Relaxed structures: NbWMo

The outermost plane of Mo on both faces of a (010) film of NbWMo was replaced by Si, Co or Ta. The film has 12 atoms in its cell. They relaxed, at the in-plane lattice that an earlier step gave it.

A (010) film of NbWMo, about 9 Å thick (on the ordered crystal's own axes), relaxed in PBE (VASP):
12
Lattice="6.9934 -0.0001 0 -0.7361 3.1231 0 0 0 19.8295" pbc="T T F"
Nb 4.057 2.605 6.481
Mo 2.161 0.509 6.606
W -0.324 1.572 6.613
W 0.025 0.006 8.774
Nb 4.408 1.039 8.761
Mo 1.82 2.077 8.769
Mo 2.188 0.516 11.06
W -0.344 1.567 11.055
Nb 4.04 2.6 11.069
W 0.044 0.01 13.217
Mo 1.793 2.071 13.223
Nb 4.425 1.043 13.348

A (010) film of NbWMo, about 9 Å thick (on the ordered crystal's own axes), relaxed in revPBE (SIESTA):
12
Lattice="6.9934 -0.0001 0 -0.7361 3.1231 0 0 0 19.8295" pbc="T T F"
Nb 4.06 2.605 6.434
Mo 2.161 0.509 6.572
W -0.326 1.572 6.58
Nb 4.407 1.039 8.746
W 0.023 0.005 8.765
Mo 1.821 2.077 8.758
Mo 2.189 0.516 11.072
W -0.345 1.567 11.064
Nb 4.039 2.6 11.083
W 0.042 0.01 13.249
Mo 1.793 2.071 13.258
Nb 4.428 1.044 13.395

A (010) film of NbWMo, about 9 Å thick (on the ordered crystal's own axes), with Si for the outermost Mo, relaxed in PBE (VASP):
12
Lattice="6.9934 -0.0001 0 -0.7361 3.1231 0 0 0 19.8676" pbc="T T F"
Nb 4.118 2.619 6.447
W -0.339 1.568 6.616
Si 2.189 0.516 6.797
W 0.012 0.003 8.749
Nb 4.377 1.031 8.734
Mo 1.791 2.07 8.856
Mo 2.159 0.509 11.012
W -0.356 1.564 11.119
Nb 4.009 2.593 11.134
Si 1.821 2.077 13.07
W 0.029 0.007 13.251
Nb 4.486 1.057 13.421

A (010) film of NbWMo, about 9 Å thick (on the ordered crystal's own axes), with Si for the outermost Mo, relaxed in revPBE (SIESTA):
12
Lattice="6.9934 -0.0001 0 -0.7361 3.1231 0 0 0 19.8676" pbc="T T F"
Nb 4.113 2.618 6.417
W -0.337 1.569 6.592
Si 2.193 0.517 6.76
W 0.009 0.002 8.744
Nb 4.377 1.032 8.729
Mo 1.792 2.071 8.845
Mo 2.16 0.509 11.022
W -0.359 1.564 11.124
Nb 4.009 2.593 11.138
Si 1.825 2.078 13.108
W 0.031 0.007 13.276
Nb 4.481 1.056 13.451

A (010) film of NbWMo, about 9 Å thick (on the ordered crystal's own axes), with Co for the outermost Mo, spin-polarized, relaxed in PBE (VASP):
12
Lattice="6.9934 -0.0001 0 -0.7361 3.1231 0 0 0 19.8676" pbc="T T F"
Nb 4.101 2.615 6.493
W -0.345 1.567 6.652
Co 2.152 0.507 6.887
W 0.015 0.003 8.78
Nb 4.406 1.038 8.77
Mo 1.818 2.077 8.821
Mo 2.187 0.515 11.047
W -0.353 1.565 11.087
Nb 4.038 2.6 11.098
Co 1.784 2.069 12.981
W 0.023 0.005 13.216
Nb 4.469 1.053 13.375

A (010) film of NbWMo, about 9 Å thick (on the ordered crystal's own axes), with Co for the outermost Mo, spin-polarized, relaxed in revPBE (SIESTA):
12
Lattice="6.9934 -0.0001 0 -0.7361 3.1231 0 0 0 19.8676" pbc="T T F"
Nb 4.093 2.613 6.457
W -0.341 1.568 6.622
Co 2.16 0.509 6.842
W 0.014 0.003 8.771
Nb 4.404 1.038 8.759
Mo 1.816 2.076 8.813
Mo 2.184 0.515 11.055
W -0.354 1.565 11.097
Nb 4.036 2.6 11.108
Co 1.792 2.071 13.026
W 0.027 0.006 13.245
Nb 4.461 1.051 13.41

A (010) film of NbWMo, about 9 Å thick (on the ordered crystal's own axes), with Ta for the outermost Mo, relaxed in PBE (VASP):
12
Lattice="6.9934 -0.0001 0 -0.7361 3.1231 0 0 0 19.8676" pbc="T T F"
Ta 2.154 0.508 6.532
Nb 4.122 2.62 6.465
W -0.367 1.562 6.599
W 0.025 0.006 8.793
Nb 4.403 1.038 8.777
Mo 1.811 2.075 8.802
Mo 2.179 0.514 11.065
W -0.343 1.567 11.075
Nb 4.035 2.599 11.09
W 0.001 0 13.269
Ta 1.786 2.069 13.335
Nb 4.49 1.058 13.403

A (010) film of NbWMo, about 9 Å thick (on the ordered crystal's own axes), with Ta for the outermost Mo, relaxed in revPBE (SIESTA):
12
Lattice="6.9934 -0.0001 0 -0.7361 3.1231 0 0 0 19.8676" pbc="T T F"
Nb 4.117 2.619 6.429
Ta 2.155 0.508 6.506
W -0.365 1.562 6.571
W 0.025 0.006 8.784
Nb 4.403 1.038 8.764
Mo 1.812 2.075 8.792
Mo 2.18 0.514 11.076
W -0.344 1.567 11.084
Nb 4.035 2.599 11.104
W 0.003 0.001 13.296
Nb 4.485 1.057 13.439
Ta 1.786 2.069 13.362
